Relaxed structures: Sr2Pd2In

In Sr2Pd2In, one In atom in 6 was replaced by Ag, Sn or Hg. All runs used one cell of 30 atoms, in which the atoms and the lattice relaxed.

Sr2Pd2In (P-1), relaxed in r2SCAN:
{"group": "P-1", "cell": {"a": 6.056, "b": 6.058, "c": 8.323, "alpha": 78.2, "beta": 89.96, "gamma": 60.03}, "sites": [["In", "2i", 0.1336, 0, 0.25], ["Pd", "2i", 0.0026, 0.2681, 0.4972], ["Pd", "2i", 0.2709, 0.7316, 0.0028], ["Sr", "2i", 0.2105, 0.2964, 0.8526], ["Sr", "2i", 0.493, 0.2965, 0.3527]]}

Sr2Pd2In (P-1), relaxed in PBEsol:
{"group": "P-1", "cell": {"a": 5.971, "b": 5.972, "c": 8.27, "alpha": 78.28, "beta": 78.25, "gamma": 60.16}, "sites": [["In", "2i", 0.1342, 0.8658, 0.25], ["Pd", "2i", 0.0021, 0.7288, 0.003], ["Pd", "2i", 0.2711, 0.9977, 0.497], ["Sr", "2i", 0.211, 0.4927, 0.6472], ["Sr", "2i", 0.4928, 0.211, 0.1473]]}

Ag substituting for In in Sr2Pd2In (P-1), 1 in 6, relaxed in r2SCAN:
30
Lattice="3.2293 -3.0198 8.1017 -1.999 6.0234 8.1137 -10.4419 0.0084 0.0332" pbc="T T T"
Sr -7.463 -0.864 2.903
Pd -2.387 -0.825 4.052
Pd -10.045 0.83 4.13
Pd -7.621 2.185 4.051
Sr -4.973 0.836 5.263
Sr -10.218 3.912 5.288
Ag -6.718 -2.146 6.112
In -1.501 0.812 6.089
In -6.716 3.819 6.094
Sr -3.282 -2.162 6.915
Sr -8.452 0.827 6.93
Sr -3.225 3.911 6.925
Pd 1.804 -2.197 8.125
Pd -0.615 -0.821 8.135
Pd -3.388 0.823 8.085
Pd -5.818 2.188 8.14
Pd -8.594 3.827 8.092
Pd -11.015 5.176 8.21
Sr -5.967 -0.874 9.295
Sr -0.737 2.171 9.312
Sr -5.969 5.181 9.324
In -2.506 -0.809 10.143
In -7.704 2.187 10.139
In -2.489 5.21 10.169
Sr 0.976 -0.841 10.965
Sr -4.248 2.154 10.988
Pd 0.818 2.162 12.097
Pd -1.605 0.815 12.206
Pd -6.808 3.831 12.174
Sr -1.707 3.859 13.38

Ag substituting for In in Sr2Pd2In (P-1), 1 in 6, relaxed in PBEsol:
30
Lattice="3.1772 -2.9844 8.054 -1.9681 5.9533 8.0666 -10.2764 0.0082 0.0341" pbc="T T T"
Sr -7.348 -0.847 2.889
Pd -2.351 -0.816 4.024
Pd -7.502 2.163 4.025
Pd -9.887 0.821 4.105
Sr -4.899 0.817 5.237
Sr -10.058 3.864 5.262
Ag -6.612 -2.13 6.077
In -1.478 0.806 6.054
In -6.611 3.779 6.061
Sr -3.234 -2.14 6.871
Sr -8.317 0.811 6.888
Sr -3.173 3.862 6.878
Pd -3.335 0.814 8.04
Pd -8.465 3.782 8.049
Pd 1.781 -2.172 8.072
Pd -0.601 -0.813 8.091
Pd -5.724 2.165 8.096
Pd -10.85 5.127 8.161
Sr -5.871 -0.857 9.239
Sr -0.727 2.148 9.256
Sr -5.878 5.122 9.268
In -2.466 -0.805 10.084
In -7.582 2.159 10.083
In -2.452 5.147 10.106
Sr 0.96 -0.831 10.903
Sr -4.18 2.133 10.928
Pd 0.811 2.148 12.027
Pd -1.577 0.804 12.131
Pd -6.706 3.786 12.109
Sr -1.676 3.811 13.304

Sn substituting for In in Sr2Pd2In (P-1), 1 in 6, relaxed in r2SCAN:
30
Lattice="3.268 -3.0211 8.1299 -1.9652 6.042 8.1252 -10.4657 0.0004 -0.0095" pbc="T T T"
Sr -7.484 -0.851 2.859
Pd -2.371 -0.84 4.026
Pd -7.617 2.194 4.032
Pd -10.06 0.827 4.071
Sr -4.969 0.842 5.272
Sr -10.185 3.876 5.259
Sn -6.706 -2.215 6.089
In -1.475 0.793 6.095
In -6.706 3.823 6.089
Sr -3.237 -2.169 6.924
Sr -8.452 0.845 6.906
Sr -3.222 3.875 6.912
Pd 1.876 -2.182 8.107
Pd -3.358 0.828 8.105
Pd -8.592 3.839 8.104
Pd -11.045 5.229 8.126
Pd -0.569 -0.83 8.159
Pd -5.802 2.191 8.151
Sr -5.929 -0.85 9.312
Sr -0.695 2.158 9.314
Sr -5.939 5.184 9.312
In -2.455 5.257 10.146
In -2.461 -0.806 10.156
In -7.685 2.231 10.163
Sr 1.014 -0.86 11.011
Sr -4.204 2.161 10.993
Pd -1.555 0.826 12.202
Pd 0.901 2.214 12.183
Pd -6.785 3.854 12.207
Sr -1.676 3.874 13.398

Sn substituting for In in Sr2Pd2In (P-1), 1 in 6, relaxed in PBEsol:
30
Lattice="3.2147 -2.9889 8.066 -1.9399 5.9767 8.0636 -10.3098 -0.0003 -0.0038" pbc="T T T"
Sr -7.373 -0.841 2.843
Pd -2.343 -0.828 3.997
Pd -9.908 0.818 4.045
Pd -7.508 2.172 4.004
Sr -4.898 0.832 5.233
Sr -10.036 3.83 5.223
Sn -6.61 -2.184 6.045
In -1.456 0.793 6.049
In -6.609 3.789 6.046
Sr -3.189 -2.148 6.874
Sr -8.329 0.834 6.86
Sr -3.178 3.83 6.862
Pd 1.841 -2.163 8.04
Pd -3.315 0.818 8.046
Pd -8.474 3.799 8.046
Pd -0.561 -0.821 8.096
Pd -5.716 2.169 8.092
Pd -10.882 5.174 8.066
Sr -5.847 -0.84 9.244
Sr -0.691 2.136 9.244
Sr -5.855 5.129 9.244
In -2.429 -0.806 10.081
In -7.578 2.196 10.088
In -2.423 5.189 10.069
Sr 0.994 -0.85 10.925
Sr -4.147 2.14 10.911
Pd -1.533 0.817 12.11
Pd 0.878 2.189 12.092
Pd -6.689 3.809 12.121
Sr -1.661 3.831 13.293

Hg substituting for In in Sr2Pd2In (P-1), 1 in 6, relaxed in r2SCAN:
30
Lattice="3.2496 -3.0249 8.0932 -1.9948 6.0335 8.0986 -10.4785 0.0058 0.0209" pbc="T T T"
Sr -7.485 -0.868 2.886
Pd -2.385 -0.821 4.041
Pd -7.639 2.189 4.038
Pd -10.07 0.827 4.107
Sr -4.976 0.848 5.244
Sr -10.236 3.902 5.26
Hg -6.734 -2.107 6.092
In -1.496 0.814 6.077
In -6.734 3.824 6.08
Sr -3.268 -2.166 6.906
Sr -8.484 0.842 6.92
Sr -3.236 3.901 6.914
Pd 1.805 -2.207 8.117
Pd -0.611 -0.823 8.121
Pd -3.394 0.821 8.069
Pd -5.829 2.189 8.119
Pd -8.624 3.837 8.073
Pd -11.048 5.182 8.179
Sr -5.98 -0.876 9.288
Sr -0.731 2.165 9.298
Sr -5.974 5.183 9.302
In -2.501 -0.813 10.126
In -7.722 2.189 10.117
In -2.484 5.212 10.146
Sr 0.992 -0.853 10.948
Sr -4.249 2.158 10.959
Pd 0.836 2.158 12.085
Pd -6.794 3.833 12.142
Pd -1.593 0.814 12.185
Sr -1.714 3.864 13.349

Hg substituting for In in Sr2Pd2In (P-1), 1 in 6, relaxed in PBEsol:
30
Lattice="3.1944 -2.99 8.0452 -1.9668 5.966 8.0538 -10.3124 0.0058 0.0256" pbc="T T T"
Sr -7.369 -0.852 2.875
Pd -2.351 -0.813 4.016
Pd -7.522 2.168 4.016
Pd -9.913 0.819 4.087
Sr -4.902 0.833 5.219
Sr -10.077 3.855 5.238
In -1.475 0.809 6.043
In -6.631 3.787 6.05
Hg -6.63 -2.097 6.06
Sr -3.221 -2.144 6.866
Sr -8.351 0.829 6.882
Sr -3.187 3.854 6.873
Pd -3.344 0.813 8.026
Pd -8.494 3.793 8.034
Pd 1.779 -2.18 8.064
Pd -0.601 -0.814 8.078
Pd -5.737 2.167 8.079
Pd -10.881 5.129 8.138
Sr -5.888 -0.859 9.234
Sr -0.724 2.143 9.244
Sr -5.886 5.128 9.251
In -2.465 -0.808 10.069
In -7.603 2.164 10.065
In -2.451 5.153 10.086
Sr 0.972 -0.841 10.887
Sr -4.186 2.138 10.902
Pd 0.821 2.14 12.015
Pd -1.571 0.805 12.114
Pd -6.698 3.79 12.082
Sr -1.69 3.818 13.276
